Relaxed structures: ZnLa2TiO6

In ZnLa2TiO6, every Zn atom was replaced by Ca, Sn or Pb. Each began in the structure of ZnLa2TiO6, and the atoms and the lattice relaxed within its symmetry.

ZnLa2TiO6 (R-3), relaxed in r2SCAN (VASP):
{"group": "R-3", "cell": {"a": 5.629, "c": 13.457}, "sites": [["La", "6c", 0, 0, 0.25], ["O", "18f", 0.0136, 0.5828, 0.7486], ["Ti", "3a", 0, 0, 0], ["Zn", "3b", 0, 0, 0.5]]}

CaLa2TiO6 (R-3), relaxed in r2SCAN (VASP):
{"group": "R-3", "cell": {"a": 5.861, "c": 13.768}, "sites": [["Ca", "3b", 0, 0, 0.5], ["La", "6c", 0, 0, 0.2399], ["O", "18f", 0.0382, 0.6181, 0.7496], ["Ti", "3a", 0, 0, 0]]}

SnLa2TiO6 (R-3), unstable to distortion according to a learned potential, relaxed in r2SCAN (VASP):
{"group": "R-3", "cell": {"a": 6.03, "c": 13.759}, "sites": [["La", "6c", 0, 0, 0.2356], ["O", "18f", 0.0275, 0.7496, 0.0848], ["Sn", "3b", 0, 0, 0.5], ["Ti", "3a", 0, 0, 0]]}

SnLa2TiO6 (R-3), unstable to distortion according to a learned potential, relaxed in PBEsol (VASP):
{"group": "R-3", "cell": {"a": 6.0, "c": 13.657}, "sites": [["La", "6c", 0, 0, 0.2346], ["O", "18f", 0.0263, 0.7491, 0.0854], ["Sn", "3b", 0, 0, 0.5], ["Ti", "3a", 0, 0, 0]]}

PbLa2TiO6 (R-3), relaxed in r2SCAN (VASP):
{"group": "R-3", "cell": {"a": 6.089, "c": 13.99}, "sites": [["La", "6c", 0, 0, 0.2306], ["O", "18f", 0.0165, 0.7471, 0.0841], ["Pb", "3b", 0, 0, 0.5], ["Ti", "3a", 0, 0, 0]]}

SnLa2TiO6 (R-3), held on the lattice of ZnLa2TiO6, relaxed in r2SCAN (VASP):
{"group": "R-3", "cell": {"a": 5.629, "c": 13.456}, "sites": [["La", "6c", 0, 0, 0.2476], ["O", "18f", 0.0356, 0.6182, 0.7496], ["Sn", "3b", 0, 0, 0.5], ["Ti", "3a", 0, 0, 0]]}

SnLa2TiO6 (R-3), held on the lattice of ZnLa2TiO6, relaxed in PBE (Quantum ESPRESSO):
{"group": "R-3", "cell": {"a": 5.678, "c": 13.558}, "sites": [["La", "6c", 0, 0, 0.246], ["O", "18f", 0.0388, 0.6223, 0.7494], ["Sn", "3b", 0, 0, 0.5], ["Ti", "3a", 0, 0, 0]]}

SnLa2TiO6 (R-3), held on the lattice of ZnLa2TiO6, relaxed in PBEsol (VASP):
{"group": "R-3", "cell": {"a": 5.606, "c": 13.34}, "sites": [["La", "6c", 0, 0, 0.2476], ["O", "18f", 0.0341, 0.6173, 0.75], ["Sn", "3b", 0, 0, 0.5], ["Ti", "3a", 0, 0, 0]]}
